Relaxed structures: Na6MnCl8

One point defect at a time was put into Na6MnCl8: Na vacancy; Cl vacancy (6-fold site); Cl vacancy (5-fold site). The perfect cell has 30 atoms. Its lattice was held, and the atoms relaxed.

A neutral Cl vacancy (6-fold site) in Na6MnCl8 (Fm-3m), 30-atom cell, spin-polarized, relaxed in PBEsol:
{"group": "P-4m2", "cell": {"a": 7.882, "c": 11.147}, "sites": [["Cl", "1a", 0, 0, 0], ["Cl", "1c", 0.5, 0.5, 0.5], ["Cl", "1d", 0, 0, 0.5], ["Cl", "2g", 0, 0.5, 0.0242], ["Cl", "2g", 0, 0.5, 0.4777], ["Cl", "8l", 0.2276, 0.2741, 0.2493], ["Mn", "2g", 0, 0.5, 0.251], ["Na", "2e", 0, 0, 0.25], ["Na", "2f", 0.5, 0.5, 0.2511], ["Na", "4h", 0.2492, 0.2492, 0], ["Na", "4i", 0.2501, 0.2501, 0.5]]}
